Relaxed structures: GaAs

One point defect at a time was put into strained GaAs: As vacancy; Ga-on-As antisite; F interstitial. The perfect cell has 32 atoms. Its lattice was held, and the atoms relaxed.

GaAs (I-4m2), under +1% of biaxial strain in the (001) plane, relaxed in PBE (GPAW):
{"group": "I-4m2", "cell": {"a": 4.119, "c": 5.719}, "sites": [["As", "2a", 0, 0, 0], ["Ga", "2d", 0, 0.5, 0.75]]}

A neutral As vacancy in GaAs (I-4m2), under +1% of biaxial strain in the (001) plane, 32-atom cell, relaxed in PBE (GPAW):
{"group": "C2", "cell": {"a": 16.327, "b": 11.651, "c": 11.437, "beta": 134.47}, "sites": [["As", "2a", 0, 0.5, 0], ["As", "2a", 0, 0.9996, 0], ["As", "2b", 0, 0.5002, 0.5], ["As", "4c", 0.0029, 0.2501, 0.259], ["As", "4c", 0.0039, 0.7512, 0.2522], ["As", "4c", 0.2408, 0.0081, 0.501], ["As", "4c", 0.2453, 0.2507, 0.7419], ["As", "4c", 0.2465, 0.2494, 0.2508], ["As", "4c", 0.2494, 0.5079, 0.999], ["Ga", "4c", 0.096, 0.1113, 0.5024], ["Ga", "4c", 0.1186, 0.129, 0.9923], ["Ga", "4c", 0.1257, 0.6301, 0.0066], ["Ga", "4c", 0.1257, 0.3791, 0.2569], ["Ga", "4c", 0.1266, 0.3754, 0.7528], ["Ga", "4c", 0.1273, 0.6219, 0.4999], ["Ga", "4c", 0.1306, 0.8798, 0.2571], ["Ga", "4c", 0.1442, 0.859, 0.7867]]}

A neutral F interstitial in GaAs (I-4m2), under +1% of biaxial strain in the (001) plane, 32-atom cell, relaxed in PBE (GPAW):
{"group": "I-42m", "cell": {"a": 11.651, "c": 11.437}, "sites": [["As", "8i", 0.1239, 0.1239, 0.6257], ["As", "8i", 0.1282, 0.1282, 0.1277], ["As", "16j", 0.1242, 0.3747, 0.8759], ["F", "2a", 0, 0, 0], ["Ga", "4d", 0, 0.5, 0.25], ["Ga", "4e", 0, 0, 0.2461], ["Ga", "8f", 0, 0.2475, 0], ["Ga", "8g", 0, 0.2498, 0.5], ["Ga", "8i", 0.2485, 0.2485, 0.7512]]}
